Computed properties of PbSi5C3Ge3 (Pm)

PbSi5C3Ge3 was modelled from SnSi5C3Ge3 (Pm; itself made from SiC by substitution) by replacing Sn by Pb.

Method
We optimised the atoms and lattice with plane-wave PBEsol in VASP, keeping the symmetry. For comparison we relaxed it with the machine-learned potential PET-OMat-S.

Computing times, on virtual CPUs of a shared server
Method | k-points | One run
PBEsol (VASP) | 5×10×4 | 4.4 min on 2 CPUs
r2SCAN (VASP) | 5×10×4 | 4 min on 8 CPUs
PET-OMat-S | n/a | under 1 s on 1 CPU
One run is the wall time to compute the 12-atom cell from scratch, at fixed geometry with those k-points, plus any analysis of its bands, orbitals and charges, which differs between methods.

An atom moved by 1.3 Å as the cell relaxed, so its bonds may not be those that it was built with. The cell's proportions changed by 69% as it relaxed. A machine-learned potential finds that this structure, once disturbed, distorts and gains at least 31 meV per atom. The density of states is a broadened average over interpolated bands, and can be 20% or more from the value at the Fermi level itself. The formation energy's elemental references include diamond-cubic C.

Structure
data_PbSi5C3Ge3
_symmetry_space_group_name_H-M 'Pm'
_symmetry_Int_Tables_number 6
_cell_length_a 7.562
_cell_length_b 3.1
_cell_length_c 8.746
_cell_angle_alpha 90
_cell_angle_beta 108.95
_cell_angle_gamma 90
loop_
_atom_site_label
_atom_site_fract_x
_atom_site_fract_y
_atom_site_fract_z
C1 0.9714 0 0.0192
C2 0.724 0 0.2598
C3 0.3437 0.5 0.1627
Si1 0.2334 0 0.0566
Si2 0.7104 0 0.4735
Si3 0.9623 0 0.2349
Si4 0.5895 0.5 0.1631
Si5 0.8768 0.5 0.8949
Ge1 0.2682 0 0.7847
Ge2 0.9575 0.5 0.6438
Ge3 0.5543 0.5 0.8778
Pb1 0.3085 0.5 0.4289

Properties
Formation energy (eV/atom): PBEsol gives 0.218, PET-OMat-S gives 0.255
Volume per atom (Å³): PBEsol gives 16.16, PET-OMat-S gives 16.60
Bulk modulus (GPa): PET-OMat-S gives 72
Density of states within 0.4 eV of E_F (states/eV per atom): PBEsol gives 0.18

It has no band gap in PBEsol, and the states at the Fermi level are mainly Ge p and Si p. The tight-binding model GFN1-xTB has no result, as it failed a test of convergence.

Stability
At 0 K, PET-OMat-S finds it unstable, with imaginary vibration in a supercell of 48 atoms (down to 167i cm⁻¹). In PBEsol it is unstable against its elements.